Tetragonal TiV4Mo3 from first principles

The starting structure is a calculated one from the Alexandria database (agm006057772).

How was it computed?
r2SCAN: meta-GGA DFT (our DFT code), gave the structure
HSE06: hybrid DFT (our DFT code), at the r2SCAN geometry
PBEsol: plane-wave DFT (our DFT code), relaxed for itself
PET-OMat-S: machine-learned potential, relaxed for itself

Computing times, on virtual CPUs of a shared AMD EPYC server
Method | k-points | One run
r2SCAN (our DFT code) | 8×8×6 | 50 s on 1 CPU
PBEsol (our DFT code) | 8×8×6 | 31 s on 1 CPU
TM (VASP) | 8×8×6 | not given
SCAN (VASP) | 8×8×6 | not given
HSE06 (our DFT code) | 7×7×5 | 49 s on 4 CPUs
PET-OMat-S | n/a | under 1 s on 1 CPU
One run is the wall time to compute the 8-atom cell from scratch, at fixed geometry with those k-points, plus any analysis of its bands, orbitals and charges, which differs between methods.

HSE06 tends to make a metal's bands too wide and its moments too large, so a GGA is often nearer to measurement. The density of states is a broadened average over interpolated bands, and can be 20% or more from the value at the Fermi level itself.

Where are the atoms?
The crystal is tetragonal (P4/mmm). Its primitive cell in POSCAR format:
TiV4Mo3
1.0
4.3306 0 0
0 4.3306 0
0 0 6.1604
Ti V Mo
1 4 3
Direct
0 0 0
0 0.5 0.2569
0 0.5 0.7431
0.5 0 0.2569
0.5 0 0.7431
0 0 0.5
0.5 0.5 0
0.5 0.5 0.5

What does the calculation predict?
Property | r2SCAN | HSE06 | PBEsol | PET-OMat-S
Formation energy (eV/atom) | −0.074 | n/a | −0.078 | −0.071
Volume per atom (Å³) | 14.44 | n/a | 14.10 | 14.61
Bulk modulus (GPa) | n/a | n/a | 213 | 188
Density of states at E_F (states/eV per atom) | 1.25 | 0.98 | 1.28 | n/a
Shear modulus (GPa) | n/a | n/a | 25 | 28
Highest phonon at Γ (cm⁻¹) | n/a | n/a | 285 | 280

It has no band gap in r2SCAN. It has none in HSE06 either.

What is known of its stability?
At 0 K, PBEsol in the program Quantum ESPRESSO finds no imaginary vibration at the zone centre.